Relaxed structures: V3W5

A uniaxial stress strained V3W5 along [111]. Positive strain is tensile. The atoms and the rest of the lattice relaxed, so that the only stress is the imposed one.

V3W5 (Im-3m), relaxed in PBEsol (GPAW):
{"group": "Im-3m", "cell": {"a": 6.165}, "sites": [["V", "6b", 0, 0, 0.5], ["W", "2a", 0, 0, 0], ["W", "8c", 0.25, 0.25, 0.25]]}

V3W5 (Im-3m), -2.4% uniaxial strain along [111], relaxed in r2SCAN (VASP):
{"group": "R-3m", "cell": {"a": 8.836, "c": 5.239}, "sites": [["V", "9e", 0, 0.5, 0], ["W", "3a", 0, 0, 0], ["W", "3b", 0, 0, 0.5], ["W", "9d", 0, 0.5, 0.5]]}

V3W5 (Im-3m), -2.4% uniaxial strain along [111], relaxed in PBEsol (GPAW):
{"group": "R-3m", "cell": {"a": 8.786, "c": 5.211}, "sites": [["V", "9e", 0, 0.5, 0], ["W", "3a", 0, 0, 0], ["W", "3b", 0, 0, 0.5], ["W", "9d", 0, 0.5, 0.5]]}

V3W5 (Im-3m), -1.2% uniaxial strain along [111], relaxed in r2SCAN (VASP):
{"group": "R-3m", "cell": {"a": 8.801, "c": 5.304}, "sites": [["V", "9e", 0, 0.5, 0], ["W", "3a", 0, 0, 0], ["W", "3b", 0, 0, 0.5], ["W", "9d", 0, 0.5, 0.5]]}

V3W5 (Im-3m), -1.2% uniaxial strain along [111], relaxed in PBEsol (GPAW):
{"group": "R-3m", "cell": {"a": 8.752, "c": 5.275}, "sites": [["V", "9e", 0, 0.5, 0], ["W", "3a", 0, 0, 0], ["W", "3b", 0, 0, 0.5], ["W", "9d", 0, 0.5, 0.5]]}

V3W5 (Im-3m), +1.2% uniaxial strain along [111], relaxed in r2SCAN (VASP):
{"group": "R-3m", "cell": {"a": 8.729, "c": 5.432}, "sites": [["V", "9e", 0, 0.5, 0], ["W", "3a", 0, 0, 0], ["W", "3b", 0, 0, 0.5], ["W", "9d", 0, 0.5, 0.5]]}

V3W5 (Im-3m), +1.2% uniaxial strain along [111], relaxed in PBEsol (GPAW):
{"group": "R-3m", "cell": {"a": 8.683, "c": 5.403}, "sites": [["V", "9e", 0, 0.5, 0], ["W", "3a", 0, 0, 0], ["W", "3b", 0, 0, 0.5], ["W", "9d", 0, 0.5, 0.5]]}

V3W5 (Im-3m), +2.4% uniaxial strain along [111], relaxed in r2SCAN (VASP):
{"group": "R-3m", "cell": {"a": 8.693, "c": 5.497}, "sites": [["V", "9e", 0, 0.5, 0], ["W", "3a", 0, 0, 0], ["W", "3b", 0, 0, 0.5], ["W", "9d", 0, 0.5, 0.5]]}

V3W5 (Im-3m), +2.4% uniaxial strain along [111], relaxed in PBEsol (GPAW):
{"group": "R-3m", "cell": {"a": 8.648, "c": 5.467}, "sites": [["V", "9e", 0, 0.5, 0], ["W", "3a", 0, 0, 0], ["W", "3b", 0, 0, 0.5], ["W", "9d", 0, 0.5, 0.5]]}

V3W5 (Im-3m), +2.4% uniaxial strain along [111], other dimensions held, relaxed in r2SCAN (VASP):
{"group": "R-3m", "cell": {"a": 8.766, "c": 5.497}, "sites": [["V", "9e", 0, 0.5, 0], ["W", "3a", 0, 0, 0], ["W", "3b", 0, 0, 0.5], ["W", "9d", 0, 0.5, 0.5]]}

V3W5 (Im-3m), +2.4% uniaxial strain along [111], other dimensions held, relaxed in PBEsol (GPAW):
{"group": "R-3m", "cell": {"a": 8.718, "c": 5.467}, "sites": [["V", "9e", 0, 0.5, 0], ["W", "3a", 0, 0, 0], ["W", "3b", 0, 0, 0.5], ["W", "9d", 0, 0.5, 0.5]]}
